Crystal record: SnGe3SeTe3 (Cm)

The starting structure is that of GeTe (Fm-3m), with 1/4 of the Te replaced by Se and 1/4 of the Ge replaced by Sn in one ordered arrangement.

GPAW relaxed the cell in PBE, with GPAW's PBE PAW data sets, plane waves to 550 eV, Gaussian smearing of 0.02 eV. That geometry also served for the hybrid B3PW91 (PySCF). A copy was also relaxed with the machine-learned potential SevenNet-0.

Computing times, on virtual CPUs of a shared server
Method | k-points | One run
PBE (GPAW) | 6×6×3 | 3 min on 2 CPUs
B3PW91 (PySCF) | 3×3×2 | not given
SevenNet-0 | n/a | under 1 s on 1 CPU
One run is the wall time to compute the 8-atom cell from scratch, at fixed geometry with those k-points, plus any analysis of its bands, orbitals and charges, which differs between methods.

The B3PW91 k-mesh misses a band edge, which was reached by a step of 0.32 eV along the PBE bands. Spin-orbit coupling is left out of the properties listed below, though the crystal holds Te.

The crystal is monoclinic (Cm). Its primitive cell in JSON:
{"lattice_angstrom": [[-2.1156, 7.1022, 0.0035], [2.1156, 7.1022, 0.0035], [0.0, -1.5941, -7.4882]], "species": ["Ge", "Ge", "Ge", "Se", "Sn", "Te", "Te", "Te"], "fractional": [[0.9976, 0.9976, 0.0104], [0.488, 0.488, 0.5286], [0.2495, 0.2495, 0.7596], [0.8845, 0.8845, 0.6139], [0.7507, 0.7507, 0.2797], [0.115, 0.115, 0.3619], [0.6327, 0.6327, 0.8502], [0.3819, 0.3819, 0.0956]]}

Sn has 1 Se at 2.85 and 5 Te at 3.02 to 3.37 Å.

At 0 K, SevenNet-0 finds no imaginary vibration in a supercell of 64 atoms.

Band gap (eV): PBE gives 0.28, B3PW91 gives 1.04
Formation energy (eV/atom): PBE gives −0.161, SevenNet-0 gives −0.195
Volume per atom (Å³): PBE gives 28.13, SevenNet-0 gives 28.64
Bulk modulus (GPa): SevenNet-0 gives 30